Relaxed structures: NiSnN2

Superlattices of NiSnN2 and CdSnN2 were built with (001) interfaces. Each has n planes of Ni and then n of Cd, and n was varied. Indices refer to the conventional cell of the ordered crystal (I-42d). Each stands free: its atoms and lattice relaxed, so the two kinds of layer share one in-plane lattice. The two pure crystals are given unstrained, in the same structure.

NiSnN2 (I-42d), relaxed in LAK (VASP):
{"group": "I-42d", "cell": {"a": 4.702, "c": 9.617}, "sites": [["N", "8d", 0.2291, 0.75, 0.125], ["Ni", "4a", 0, 0, 0], ["Sn", "4b", 0, 0, 0.5]]}

CdNiSn2N4 (I-4), 1 + 1 superlattice, spin-polarized, relaxed in PBEsol (VASP):
{"group": "I-4", "cell": {"a": 4.879, "c": 9.539}, "sites": [["Cd", "2d", 0, 0.5, 0.75], ["N", "8g", 0.2245, 0.2532, 0.1129], ["Ni", "2a", 0, 0, 0], ["Sn", "2b", 0, 0, 0.5], ["Sn", "2c", 0, 0.5, 0.25]]}

CdNiSn2N4 (I-4), 1 + 1 superlattice, spin-polarized, relaxed in LAK (VASP):
{"group": "I-4", "cell": {"a": 4.978, "c": 9.619}, "sites": [["Cd", "2d", 0, 0.5, 0.75], ["N", "8g", 0.2288, 0.2647, 0.1146], ["Ni", "2a", 0, 0, 0], ["Sn", "2b", 0, 0, 0.5], ["Sn", "2c", 0, 0.5, 0.25]]}

CdNiSn2N4 (P2221), 2 + 2 superlattice, spin-polarized, relaxed in PBEsol (VASP):
{"group": "P222_1", "cell": {"a": 4.778, "b": 9.701, "c": 4.879}, "sites": [["Cd", "2d", 0.5, 0.3654, 0.25], ["N", "2a", 0.2321, 0, 0.5], ["N", "2b", 0.2258, 0.5, 0.5], ["N", "4e", 0.2254, 0.2311, 0.9958], ["Ni", "2c", 0, 0.1139, 0.25], ["Sn", "2c", 0, 0.3682, 0.75], ["Sn", "2d", 0.5, 0.1182, 0.75]]}

CdSnN2 (I-42d), relaxed in PBEsol (VASP):
{"group": "I-42d", "cell": {"a": 5.057, "c": 9.706}, "sites": [["Cd", "4a", 0, 0, 0], ["N", "8d", 0.2183, 0.75, 0.625], ["Sn", "4b", 0, 0, 0.5]]}
